Relaxed structures: Ga6PSb5

One point defect at a time was put into Ga6PSb5: P interstitial; Sb interstitial. The perfect cell has 24 atoms. Its lattice was held, and the atoms relaxed.

Ga6PSb5 (Pmm2), relaxed in r2SCAN+D4:
{"group": "Pmm2", "cell": {"a": 4.242, "b": 12.745, "c": 5.966}, "sites": [["Ga", "1a", 0, 0, 0.0384], ["Ga", "1d", 0.5, 0.5, 0.4923], ["Ga", "2g", 0, 0.3299, 0.9928], ["Ga", "2h", 0.5, 0.1496, 0.4907], ["P", "1c", 0.5, 0, 0.2519], ["Sb", "1b", 0, 0.5, 0.7475], ["Sb", "2g", 0, 0.1578, 0.7515], ["Sb", "2h", 0.5, 0.326, 0.25]]}

A neutral P interstitial in Ga6PSb5 (Pmm2), 24-atom cell, relaxed in r2SCAN:
25
Lattice="-4.2613 0 -5.9927 4.2613 0 -5.9927 0 -12.7986 0" pbc="T T T"
Ga -1.95 -10.913 -8.978
Ga 2.121 -6.448 -8.96
Ga 1.66 -2.254 -8.938
Sb 0.324 -10.68 -7.641
Sb -0.005 -6.355 -7.445
Sb -0.33 -1.963 -7.225
Ga 0.117 -8.564 -6.067
Ga 4.12 -4.33 -6.067
Ga -4.138 -8.672 -5.894
Ga -0.148 -4.222 -5.895
Ga 0.292 -12.553 -5.825
Ga 3.945 -0.341 -5.824
P -1.721 -11.879 -4.889
P -2.565 -1.019 -4.89
Sb -1.953 -8.529 -4.455
Sb -2.333 -4.368 -4.456
Sb 2.191 -8.668 -4.437
Sb 2.046 -4.225 -4.437
P 2.118 -0.047 -4.378
Ga 2.12 -6.447 -2.982
Ga 1.927 -1.981 -2.985
Ga -1.682 -10.643 -2.945
Sb -0.346 -2.214 -1.649
Sb -0.016 -6.539 -1.452
Sb 0.309 -10.931 -1.231

A neutral P interstitial in Ga6PSb5 (Pmm2), 24-atom cell, relaxed in PBEsol:
25
Lattice="-4.245 0 -5.9731 4.245 0 -5.9731 0 -12.7717 0" pbc="T T T"
Ga -1.913 -10.893 -8.948
Ga 2.111 -6.434 -8.94
Ga 1.58 -2.219 -8.9
Sb 0.362 -10.617 -7.637
Sb -0.005 -6.311 -7.421
Sb -0.397 -1.903 -7.151
Ga 0.117 -8.522 -6.055
Ga 4.105 -4.345 -6.055
Ga -4.119 -8.682 -5.869
Ga -0.149 -4.186 -5.869
Ga 0.289 -12.455 -5.8
Ga 3.932 -0.413 -5.799
P -1.773 -11.815 -4.922
P -2.496 -1.056 -4.923
Sb 2.179 -8.655 -4.42
Sb -1.935 -8.53 -4.433
Sb -2.332 -4.337 -4.433
Sb 2.043 -4.212 -4.42
P 2.11 -0.047 -4.362
Ga 2.111 -6.433 -2.974
Ga 1.89 -1.974 -2.974
Ga -1.603 -10.648 -2.927
Sb -0.385 -2.25 -1.663
Sb -0.018 -6.556 -1.448
Sb 0.375 -10.965 -1.177

A neutral P interstitial in Ga6PSb5 (Pmm2), 24-atom cell, relaxed in r2SCAN+D4:
25
Lattice="-4.242 0 -5.966 4.242 0 -5.966 0 -12.7455 0" pbc="T T T"
Ga -1.934 -10.868 -8.938
Ga 2.11 -6.421 -8.918
Ga 1.634 -2.241 -8.895
Sb 0.332 -10.63 -7.615
Sb -0.007 -6.322 -7.41
Sb -0.344 -1.945 -7.183
Ga 0.117 -8.526 -6.044
Ga 4.101 -4.314 -6.044
Ga -4.118 -8.642 -5.865
Ga -0.148 -4.199 -5.865
Ga 0.293 -12.49 -5.801
Ga 3.925 -0.351 -5.8
P -1.72 -11.822 -4.874
P -2.546 -1.021 -4.875
Sb 2.18 -8.634 -4.416
Sb -1.94 -8.494 -4.433
Sb -2.325 -4.348 -4.433
Sb 2.038 -4.207 -4.416
P 2.109 -0.048 -4.358
Ga 2.11 -6.42 -2.97
Ga 1.912 -1.972 -2.972
Ga -1.657 -10.601 -2.929
Sb -0.355 -2.211 -1.649
Sb -0.015 -6.518 -1.444
Sb 0.322 -10.896 -1.216

A neutral Sb interstitial in Ga6PSb5 (Pmm2), 24-atom cell, relaxed in r2SCAN:
25
Lattice="-4.2613 0 -5.9927 4.2613 0 -5.9927 0 -12.7986 0" pbc="T T T"
Ga -2.066 -1.718 -9.061
Ga 1.808 -6.369 -8.961
Sb -0.566 -6.695 -7.816
Sb 0.059 -10.847 -7.628
Sb 0.118 -1.739 -7.573
Sb 1.44 -4.041 -6.831
Ga -0.024 -8.689 -6.222
Ga -4.183 -8.592 -6.059
Ga -3.964 -4.218 -6.102
Ga -4.145 -12.738 -5.853
Ga 0.139 -12.679 -5.768
Ga -0.095 -5.63 -5.392
Sb 2.119 -8.69 -4.663
P -1.994 -12.684 -4.612
P 2.247 -12.708 -4.563
Sb -2.063 -8.566 -4.532
Sb -1.993 -4.143 -4.411
Sb 2.584 -4.012 -4.272
Ga 1.425 -6.398 -3.54
Ga -2.009 -1.729 -3.157
Ga -2.062 -10.814 -3.149
Ga 2.171 -10.84 -3.128
Sb 0.055 -10.742 -1.573
Sb -0.216 -6.414 -1.489
Sb 0.098 -1.983 -1.531

A neutral Sb interstitial in Ga6PSb5 (Pmm2), 24-atom cell, relaxed in PBEsol:
25
Lattice="-4.245 0 -5.9731 4.245 0 -5.9731 0 -12.7717 0" pbc="T T T"
Ga 0.081 -12.716 -11.803
Ga 1.848 -6.31 -9.059
Sb -0.448 -6.447 -7.725
Sb 0.017 -10.795 -7.622
Sb -0.001 -1.812 -7.512
Sb 1.52 -4.08 -6.875
Ga 0.011 -8.596 -6.249
Ga -4.166 -8.586 -6.055
Ga -3.895 -4.207 -6.11
Ga 0.096 -12.651 -5.764
Ga 0.034 -5.667 -5.131
Sb 2.114 -8.732 -4.666
P 2.204 -12.719 -4.58
P -2.037 -12.631 -4.608
Sb -2.031 -8.525 -4.561
Sb -1.912 -4.027 -4.429
Sb 2.61 -4.086 -4.243
Ga 1.588 -6.514 -3.357
Ga -2.09 -10.765 -3.159
Ga 2.115 -10.876 -3.134
Ga 2.099 -1.766 -3.11
Ga -2.125 -1.668 -3.115
Sb 0.015 -10.733 -1.583
Sb -0.245 -6.401 -1.478
Sb 0.014 -1.977 -1.539

A neutral Sb interstitial in Ga6PSb5 (Pmm2), 24-atom cell, relaxed in r2SCAN+D4:
25
Lattice="-4.242 0 -5.966 4.242 0 -5.966 0 -12.7455 0" pbc="T T T"
Ga -2.067 -1.713 -9.021
Ga 1.798 -6.33 -8.93
Sb -0.568 -6.672 -7.794
Sb 0.059 -10.808 -7.594
Sb 0.102 -1.742 -7.53
Sb 1.442 -4.031 -6.799
Ga -0.012 -8.654 -6.199
Ga -3.94 -4.199 -6.074
Ga -4.153 -8.555 -6.031
Ga -4.127 -12.685 -5.822
Ga 0.138 -12.63 -5.738
Ga -0.1 -5.619 -5.377
P -1.988 -12.626 -4.592
Sb 2.118 -8.654 -4.64
P 2.238 -12.657 -4.545
Sb -2.042 -8.522 -4.511
Sb -1.969 -4.109 -4.396
Sb 2.577 -4.003 -4.242
Ga 1.41 -6.373 -3.527
Ga -2.052 -10.763 -3.135
Ga 2.16 -10.797 -3.113
Ga -2.013 -1.714 -3.137
Sb 0.055 -10.698 -1.565
Sb -0.218 -6.387 -1.479
Sb 0.087 -1.973 -1.522
